Li2ScTa (Pmm2)

The starting structure is that of HfZr (P-6m2), with Hf replaced by equal parts of Sc and Ta and Zr replaced by Li in one ordered arrangement.

Method
PBEsol: plane-wave DFT (VASP), gave the structure
SevenNet-l3i5: machine-learned potential, relaxed for itself

Computing times, on virtual CPUs of a shared server
Method | k-points | One run
PBEsol (VASP) | 13×7×7 | not given
r2SCAN (Quantum ESPRESSO) | 13×7×7 | 4.6 min on 4 CPUs
SevenNet-l3i5 | n/a | under 1 s on 1 CPU
One run is the wall time to compute the 4-atom cell from scratch, at fixed geometry with those k-points, plus any analysis of its bands, orbitals and charges, which differs between methods.

The density of states is a broadened average over interpolated bands, and can be 20% or more from the value at the Fermi level itself. The Fermi velocity is from interpolated bands, which at times puts it 10 to 20% too low.

Properties
Property | PBEsol | SevenNet-l3i5
Formation energy (eV/atom) | 0.389 | 0.362
Volume per atom (Å³) | 18.55 | 18.98
Density of states at E_F (states/eV per atom) | 0.77 | n/a
Mean Fermi velocity (10⁵ m/s) | 3.2 | n/a

It has no band gap in PBEsol, and the states at the Fermi level are mainly Ta d and Sc d.

Stability
At 0 K, SevenNet-l3i5 finds a vibration that is very soft or unstable. In PBEsol it is unstable against its elements.

Structure
The crystal is orthorhombic (Pmm2). Its primitive cell in POSCAR format:
Li2ScTa
1.0
2.7539 0 0
0 5.2966 0
0 0 5.088
Li Sc Ta
2 1 1
Direct
0 0 0.9651
0.5 0 0.5001
0.5 0.5 0.1845
0 0.5 0.6837